Relaxed structures: MgHg4S5

The amount of P in MgHg4S5 was varied, by putting it in place of one S atom (site 2 of 3) in cells of 20 and 10 atoms. In each cell the atoms and the lattice relaxed.

MgHg4S5 (I-4m2), relaxed in LAK (VASP):
{"group": "I-4m2", "cell": {"a": 4.221, "c": 29.798}, "sites": [["Hg", "4e", 0, 0, 0.095], ["Hg", "4e", 0, 0, 0.3016], ["Mg", "2b", 0, 0, 0.5], ["S", "2c", 0, 0.5, 0.25], ["S", "4f", 0, 0.5, 0.043], ["S", "4f", 0, 0.5, 0.6467]]}

MgHg4S5 (I-4m2), relaxed in PBE+D3(BJ) (SIESTA):
{"group": "I-4m2", "cell": {"a": 4.195, "c": 29.128}, "sites": [["Hg", "4e", 0, 0, 0.0955], ["Hg", "4e", 0, 0, 0.3015], ["Mg", "2b", 0, 0, 0.5], ["S", "2c", 0, 0.5, 0.25], ["S", "4f", 0, 0.5, 0.0441], ["S", "4f", 0, 0.5, 0.6471]]}

P substituting for S (site 2 of 3) in MgHg4S5 (I-4m2), 10% P, spin-polarized, relaxed in PBEsol (VASP):
20
Lattice="-4.087 4.1032 0 -4.0866 -4.1028 0 2.0433 2.0514 14.7808" pbc="T T T"
Mg -6.128 -2.051 0
Mg -2.046 -2.051 0
S -6.13 0 1.331
S -2.043 0 1.331
Hg -4.087 0.096 2.886
Hg -4.087 4.007 2.886
S -4.087 -2.051 4.369
P -4.087 2.052 4.383
Hg -6.066 2.051 5.84
Hg -2.107 2.052 5.84
S -2.043 0 7.398
S -2.044 4.103 7.399
Hg -4.086 -0.002 8.907
Hg -0.001 0.002 8.907
S -4.087 2.052 10.414
S 0 2.051 10.41
Hg -6.128 2.05 11.933
Hg -2.046 2.053 11.933
S -2.043 0 13.427
S -2.044 4.103 13.43

P substituting for S (site 2 of 3) in MgHg4S5 (I-4m2), 10% P, spin-polarized, relaxed in PBE+D3(BJ) (SIESTA):
20
Lattice="-4.1211 4.1349 0 -4.121 -4.1348 0 2.0605 2.0674 14.9948" pbc="T T T"
Mg -6.179 -2.067 0
Mg -2.063 -2.068 0
S -6.182 0 1.32
S -2.061 0 1.32
Hg -4.121 0.086 2.898
Hg -4.121 4.049 2.898
S -4.121 -2.067 4.413
P -4.121 2.067 4.425
Hg -6.117 2.066 5.927
Hg -2.125 2.068 5.927
S -2.061 0 7.505
S -2.061 4.135 7.506
Hg -4.12 -0.001 9.045
Hg -0.001 0.001 9.045
S -4.121 2.067 10.581
S 0 2.067 10.578
Hg -6.181 2.066 12.13
Hg -2.061 2.069 12.13
S -2.061 0 13.652
S -2.061 4.135 13.655

P substituting for S (site 2 of 3) in MgHg4S5 (I-4m2), 20% P, relaxed in PBEsol (VASP):
10
Lattice="0 -4.0762 0 -4.0696 0 0 2.0348 -2.0381 -14.8533" pbc="T T T"
Mg 0 -4.076 -14.845
S 0 -2.038 -13.501
Hg -2.035 -2.038 -11.904
P -2.035 -4.076 -10.452
Hg 0 -4.076 -9.026
S 0 -2.038 -7.43
Hg -2.035 -2.038 -5.916
S -2.035 -4.076 -4.395
Hg 0 -4.076 -2.866
S 0 -2.038 -1.357

P substituting for S (site 2 of 3) in MgHg4S5 (I-4m2), 20% P, relaxed in LAK (VASP):
10
Lattice="0 -4.1605 0 -4.1574 0 0 2.0787 -2.0803 -15.2082" pbc="T T T"
Mg 0 -4.161 -15.204
S 0 -2.08 -13.897
Hg -2.079 -2.08 -12.221
P -2.079 -4.161 -10.73
Hg 0 -4.161 -9.273
S 0 -2.08 -7.601
Hg -2.079 -2.08 -6.041
S -2.079 -4.161 -4.467
Hg 0 -4.161 -2.889
S 0 -2.08 -1.322

P substituting for S (site 2 of 3) in MgHg4S5 (I-4m2), 20% P, relaxed in PBE+D3(BJ) (SIESTA):
10
Lattice="0 -4.1017 0 -4.092 0 0 2.046 -2.0509 -15.133" pbc="T T T"
Mg 0 -4.102 -15.128
S 0 -2.051 -13.789
Hg -2.046 -2.051 -12.172
P -2.046 -4.102 -10.668
Hg 0 -4.102 -9.182
S 0 -2.051 -7.568
Hg -2.046 -2.051 -6.014
S -2.046 -4.102 -4.46
Hg 0 -4.102 -2.896
S 0 -2.051 -1.354
